Relaxed structures: La2Al2Ge

Films of La2Al2Ge with (100) faces were cut to different thicknesses. Each has the bulk's composition, and bare surfaces. The in-plane lattice was held at the bulk's, and all atoms relaxed.

La2Al2Ge (Cmcm), relaxed in r2SCAN+SOC:
{"group": "Cmcm", "cell": {"a": 4.164, "b": 27.0, "c": 4.607}, "sites": [["Al", "4c", 0, 0.381, 0.75], ["Al", "4c", 0, 0.4768, 0.75], ["Ge", "4c", 0, 0.1747, 0.25], ["La", "4c", 0, 0.0749, 0.75], ["La", "4c", 0, 0.2959, 0.25]]}

The (100) surface of La2Al2Ge (Cmcm), 4.1 Å film, relaxed in r2SCAN (doubtful: the cells may differ in a second way, such as a distortion that only some of them made, so their differences needn't come from the stated change):
20
Lattice="4.6064 0 0 0 27.0009 0 0 0 15.0479" pbc="T T F"
Al 3.455 3.157 6.175
La 1.152 5.692 6.206
La 3.455 21.309 6.206
Al 1.152 23.844 6.175
La 3.455 10.949 6.763
La 1.152 16.052 6.763
Ge 1.152 8.628 7.003
Ge 3.455 18.373 7.003
Al 3.455 0.63 7.084
Al 1.152 26.371 7.084
Ge 3.455 4.872 8.045
Al 1.152 12.87 7.964
Al 3.455 14.131 7.964
Ge 1.152 22.129 8.045
La 1.152 2.552 8.285
La 3.455 24.449 8.285
La 3.455 7.808 8.842
La 1.152 19.193 8.842
Al 1.152 10.344 8.873
Al 3.455 16.657 8.873

The (100) surface of La2Al2Ge (Cmcm), 4.1 Å film, relaxed in PBEsol (doubtful: the cells may differ in a second way, such as a distortion that only some of them made, so their differences needn't come from the stated change):
20
Lattice="4.5292 0 0 0 26.876 0 0 0 15.0479" pbc="T T F"
Al 3.397 3.149 6.161
La 1.132 5.67 6.223
La 3.397 21.206 6.223
Al 1.132 23.727 6.161
La 3.397 10.892 6.772
La 1.132 15.984 6.772
Ge 1.132 8.59 6.995
Ge 3.397 18.286 6.995
Al 3.397 0.635 7.104
Al 1.132 26.24 7.104
Al 1.132 12.803 7.944
Al 3.397 14.073 7.944
Ge 3.397 4.848 8.053
Ge 1.132 22.028 8.053
La 1.132 2.546 8.276
La 3.397 24.33 8.276
La 3.397 7.768 8.825
La 1.132 19.108 8.825
Al 1.132 10.289 8.887
Al 3.397 16.587 8.887

The (100) surface of La2Al2Ge (Cmcm), 6.1 Å film, relaxed in r2SCAN (doubtful: the cells may differ in a second way, such as a distortion that only some of them made, so their differences needn't come from the stated change):
30
Lattice="4.6064 0 0 0 27.0009 0 0 0 17.0958" pbc="T T F"
Al 3.455 3.349 6.435
La 1.152 5.681 6.383
Ge 1.152 8.959 6.435
Ge 3.455 18.041 6.435
La 3.455 21.32 6.383
Al 1.152 23.652 6.435
La 3.455 11.111 6.484
La 1.152 15.89 6.484
Al 3.455 0.668 7.06
Al 1.152 26.333 7.06
La 1.152 2.278 8.548
Ge 3.455 4.903 8.548
La 3.455 7.997 8.548
Al 1.152 10.28 8.548
Al 1.152 12.877 8.548
Al 3.455 14.124 8.548
Al 3.455 16.721 8.548
La 1.152 19.004 8.548
Ge 1.152 22.098 8.548
La 3.455 24.722 8.548
Al 3.455 0.668 10.036
Al 1.152 26.333 10.036
La 3.455 11.111 10.612
La 1.152 15.89 10.612
Al 3.455 3.349 10.661
La 1.152 5.681 10.713
Ge 1.152 8.959 10.661
Ge 3.455 18.041 10.661
La 3.455 21.32 10.713
Al 1.152 23.652 10.661

The (100) surface of La2Al2Ge (Cmcm), 6.1 Å film, relaxed in PBEsol (doubtful: the cells may differ in a second way, such as a distortion that only some of them made, so their differences needn't come from the stated change):
30
Lattice="4.5292 0 0 0 26.876 0 0 0 17.0958" pbc="T T F"
Al 3.397 3.337 6.435
La 1.132 5.691 6.436
Ge 1.132 8.922 6.446
Ge 3.397 17.954 6.446
La 3.397 21.185 6.436
Al 1.132 23.539 6.435
La 3.397 11.089 6.503
La 1.132 15.787 6.503
Al 3.397 0.671 7.075
Al 1.132 26.205 7.075
La 1.132 2.278 8.548
Ge 3.397 4.877 8.548
La 3.397 7.954 8.548
Al 1.132 10.238 8.548
Al 1.132 12.811 8.548
Al 3.397 14.064 8.548
Al 3.397 16.638 8.548
La 1.132 18.922 8.548
Ge 1.132 21.999 8.548
La 3.397 24.598 8.548
Al 3.397 0.671 10.021
Al 1.132 26.205 10.021
La 3.397 11.089 10.593
La 1.132 15.787 10.593
Al 3.397 3.337 10.661
La 1.132 5.691 10.66
Ge 1.132 8.922 10.65
Ge 3.397 17.954 10.65
La 3.397 21.185 10.66
Al 1.132 23.539 10.661

The (100) surface of La2Al2Ge (Cmcm), 8.2 Å film, relaxed in r2SCAN (doubtful: the cells may differ in a second way, such as a distortion that only some of them made, so their differences needn't come from the stated change):
40
Lattice="4.6064 0 0 0 27.0009 0 0 0 19.1437" pbc="T T F"
Al 3.455 3.354 5.965
Al 1.152 23.647 5.965
La 1.152 5.754 6.122
La 3.455 21.247 6.122
Al 3.455 0.681 6.683
Al 1.152 26.32 6.683
Ge 1.152 8.91 6.814
Ge 3.455 18.091 6.814
La 3.455 11.105 6.94
La 1.152 15.896 6.94
La 1.152 2.22 8.141
Ge 3.455 4.794 8.088
Ge 1.152 22.206 8.088
La 3.455 24.781 8.141
La 3.455 7.915 8.819
La 1.152 19.086 8.819
Al 1.152 10.213 8.965
Al 1.152 12.843 8.99
Al 3.455 14.158 8.99
Al 3.455 16.788 8.965
Al 3.455 0.658 10.153
Al 3.455 3.287 10.179
Al 1.152 23.713 10.179
Al 1.152 26.343 10.153
La 1.152 5.586 10.324
La 3.455 21.415 10.324
La 3.455 11.281 11.003
La 1.152 15.72 11.003
Ge 1.152 8.706 11.056
Ge 3.455 18.295 11.056
La 1.152 2.395 12.203
La 3.455 24.606 12.203
Ge 3.455 4.59 12.33
Ge 1.152 22.411 12.33
Al 1.152 12.82 12.46
Al 3.455 14.181 12.46
La 3.455 7.747 13.022
La 1.152 19.254 13.022
Al 1.152 10.147 13.178
Al 3.455 16.854 13.178

The (100) surface of La2Al2Ge (Cmcm), 8.2 Å film, relaxed in PBEsol (doubtful: the cells may differ in a second way, such as a distortion that only some of them made, so their differences needn't come from the stated change):
40
Lattice="4.5292 0 0 0 26.876 0 0 0 19.1437" pbc="T T F"
Al 3.397 3.352 5.929
Al 1.132 23.524 5.929
La 1.132 5.789 6.149
La 3.397 21.087 6.149
Al 3.397 0.68 6.733
Al 1.132 26.196 6.733
Ge 1.132 8.877 6.884
Ge 3.397 17.998 6.884
La 3.397 11.073 7.062
La 1.132 15.803 7.062
Ge 3.397 4.808 8.045
Ge 1.132 22.068 8.045
La 1.132 2.273 8.081
La 3.397 24.603 8.081
La 3.397 7.86 8.882
La 1.132 19.016 8.882
Al 1.132 10.154 9.044
Al 3.397 16.722 9.044
Al 1.132 12.77 9.146
Al 3.397 14.106 9.146
Al 3.397 0.668 9.997
Al 1.132 26.208 9.997
Al 3.397 3.284 10.1
Al 1.132 23.592 10.1
La 1.132 5.578 10.262
La 3.397 21.298 10.262
Ge 1.132 8.63 11.099
La 3.397 11.165 11.063
La 1.132 15.711 11.063
Ge 3.397 18.246 11.099
La 1.132 2.365 12.082
La 3.397 24.511 12.082
Ge 3.397 4.561 12.259
Ge 1.132 22.315 12.259
Al 1.132 12.758 12.411
Al 3.397 14.117 12.411
La 3.397 7.649 12.995
La 1.132 19.227 12.995
Al 1.132 10.086 13.215
Al 3.397 16.79 13.215

The (100) surface of La2Al2Ge (Cmcm), 8.2 Å film, relaxed in r2SCAN+SOC (doubtful: the cells may differ in a second way, such as a distortion that only some of them made, so their differences needn't come from the stated change):
40
Lattice="4.6067 0 0 0 27.0007 0 0 0 19.1437" pbc="T T F"
Al 3.455 3.355 5.969
Al 1.152 23.645 5.969
La 1.152 5.754 6.125
La 3.455 21.247 6.125
Al 3.455 0.681 6.686
Al 1.152 26.32 6.686
Ge 1.152 8.914 6.81
Ge 3.455 18.087 6.81
La 3.455 11.109 6.939
La 1.152 15.892 6.939
La 1.152 2.22 8.143
Ge 3.455 4.796 8.092
Ge 1.152 22.205 8.092
La 3.455 24.781 8.143
La 3.455 7.917 8.816
La 1.152 19.083 8.816
Al 1.152 10.214 8.963
Al 1.152 12.843 8.99
Al 3.455 14.158 8.99
Al 3.455 16.787 8.963
Al 3.455 0.657 10.154
Al 3.455 3.286 10.181
Al 1.152 23.714 10.181
Al 1.152 26.343 10.154
La 1.152 5.583 10.328
La 3.455 21.418 10.328
La 3.455 11.28 11.001
La 1.152 15.72 11.001
Ge 1.152 8.704 11.051
Ge 3.455 18.296 11.051
La 1.152 2.391 12.204
La 3.455 24.61 12.204
Ge 3.455 4.586 12.334
Ge 1.152 22.415 12.334
Al 1.152 12.819 12.458
Al 3.455 14.181 12.458
La 3.455 7.746 13.019
La 1.152 19.254 13.019
Al 1.152 10.145 13.175
Al 3.455 16.856 13.175
